Crystal record: Rh3Cu2Pd (P-62m)

This crystal was built from CoCu (P-6m2; itself made from Co by substitution) by replacing Co by Rh, then replacing 33.3% of the Cu by Pd in an ordered pattern.

Quantum ESPRESSO relaxed the cell in PBE, with GBRV 1.5 ultrasoft PBE pseudopotentials, cutoffs of 45 Ry for the orbitals and 360 Ry for the density, and Gaussian smearing of 0.1 eV. That geometry also served for r2SCAN+rVV10 (VASP). A copy was also relaxed with the machine-learned potential PET-OMat-S.

Computing times, on virtual CPUs of a shared server
Method | k-points | One run
PBE (Quantum ESPRESSO) | 9×10×10 | 2.4 min on 8 CPUs
r2SCAN+rVV10 (VASP) | 9×10×10 | not given
PET-OMat-S | n/a | under 1 s on 1 CPU
One run is the wall time to compute the 6-atom cell from scratch, at fixed geometry with those k-points, plus any analysis of its bands, orbitals and charges, which differs between methods.

The density of states is a broadened average over interpolated bands, and can be 20% or more from the value at the Fermi level itself. The spins were started parallel, and another order may lie lower.

Property | Method and value
Formation energy (eV/atom) | PBE gives 0.097, PET-OMat-S gives 0.087
Spin moment per atom (μB) | PBE gives 0.28, r2SCAN+rVV10 gives 0.48
Volume per atom (Å³) | PBE gives 13.81, PET-OMat-S gives 13.73
Bulk modulus (GPa) | PET-OMat-S gives 188
Density of states within 0.4 eV of E_F (states/eV per atom) | PBE gives 1.44, r2SCAN+rVV10 gives 1.12

It has no band gap in PBE, and the states at the Fermi level are mainly Rh d. Local-orbital LDA in the program SIESTA disagrees on the spin moment per atom, giving 0.00 μB.

At 0 K, PET-OMat-S finds no imaginary vibration in a supercell of 48 atoms. In PBE it is unstable against its elements.

The crystal is hexagonal (P-62m). Its primitive cell in POSCAR format:
Rh3Cu2Pd
1.0
0 0 4.4347
0 4.6444 0
-4.0222 -2.3222 0
Rh Pd Cu
3 1 2
Direct
0.5 0.3391 0
0.5 0.6609 0.6609
0.5 0 0.3391
0 0 0
0 0.3333 0.6667
0 0.6667 0.3333